Cubic Ti3Co from first principles

This crystal was built from Ti (P63/mmc) by relaxing it anew from the fcc structure, then replacing 25% of the Ti by Co in an ordered pattern.

VASP relaxed the cell in PBEsol, with PBE PAW potentials (Ti_sv, Co), a 450 eV cutoff, Gaussian smearing of 0.1 eV. That geometry also served for r2SCAN (GPAW). A copy was also relaxed with the machine-learned potential PET-OMat-S and RPBE (GPAW).

Computing times, on virtual CPUs of a shared server
Method | k-points | One run
PBEsol (VASP) | 9×9×9 | not given
RPBE (GPAW) | 9×9×9 | 39 s on 2 CPUs
r2SCAN (GPAW) | 9×9×9 | 2.6 min on 2 CPUs
PET-OMat-S | n/a | under 1 s on 1 CPU
One run is the wall time to compute the 4-atom cell from scratch, at fixed geometry with those k-points, plus any analysis of its bands, orbitals and charges, which differs between methods.

A machine-learned potential finds that this structure, once disturbed, distorts and gains at least 173 meV per atom. The density of states is a broadened average over interpolated bands, and can be 20% or more from the value at the Fermi level itself. The properties listed below are for a state with no moment on Co.

The crystal is cubic, Pm-3m (No. 221), with a = 3.869 Å. Its sites are Co 1a (0, 0, 0); Ti 3c (0, 1/2, 1/2).

At 0 K, PBEsol finds it unstable against strain.

Property | PBEsol | PET-OMat-S | r2SCAN | RPBE
Formation energy (eV/atom) | −0.022 | −0.022 | n/a | −0.001
Volume per atom (Å³) | 14.48 | 15.23 | n/a | 15.54
Density of states within 0.4 eV of E_F (states/eV per atom) | 1.67 | n/a | 1.48 | 1.75

It has no band gap in PBEsol, and the states at the Fermi level are mainly Ti d and Co d.